Relaxed structures: HfTiSi2

A uniaxial stress strained HfTiSi2 along [100]. Positive strain is tensile. Indices refer to the conventional cell of the ordered crystal (P21/m). The atoms and the rest of the lattice relaxed, so that the only stress is the imposed one.

HfTiSi2 (P21/m), -0.8% uniaxial strain along [100], relaxed in PBE (VASP):
{"group": "P2_1/m", "cell": {"a": 5.1, "b": 3.719, "c": 6.765, "beta": 90.98}, "sites": [["Hf", "2e", 0.3704, 0.25, 0.3216], ["Si", "2e", 0.1382, 0.75, 0.5489], ["Si", "2e", 0.3496, 0.75, 0.0361], ["Ti", "2e", 0.1274, 0.25, 0.8224]]}

HfTiSi2 (P21/m), -1.6% uniaxial strain along [100], relaxed in PBE (VASP):
{"group": "P2_1/m", "cell": {"a": 5.059, "b": 3.725, "c": 6.78, "beta": 91.0}, "sites": [["Hf", "2e", 0.3698, 0.25, 0.3203], ["Si", "2e", 0.1388, 0.75, 0.548], ["Si", "2e", 0.349, 0.75, 0.0358], ["Ti", "2e", 0.1283, 0.25, 0.8212]]}

HfTiSi2 (P21/m), -2.4% uniaxial strain along [100], relaxed in PBE (VASP):
{"group": "P2_1/m", "cell": {"a": 5.018, "b": 3.73, "c": 6.798, "beta": 91.02}, "sites": [["Hf", "2e", 0.3691, 0.25, 0.319], ["Si", "2e", 0.1394, 0.75, 0.547], ["Si", "2e", 0.3483, 0.75, 0.0355], ["Ti", "2e", 0.1292, 0.25, 0.8199]]}

HfTiSi2 (P21/m), -2.4% uniaxial strain along [100], other dimensions held, relaxed in PBE (VASP):
{"group": "P2_1/m", "cell": {"a": 5.018, "b": 3.713, "c": 6.75, "beta": 90.93}, "sites": [["Hf", "2e", 0.3695, 0.25, 0.3199], ["Si", "2e", 0.139, 0.75, 0.5476], ["Si", "2e", 0.3486, 0.75, 0.0355], ["Ti", "2e", 0.1287, 0.25, 0.8207]]}
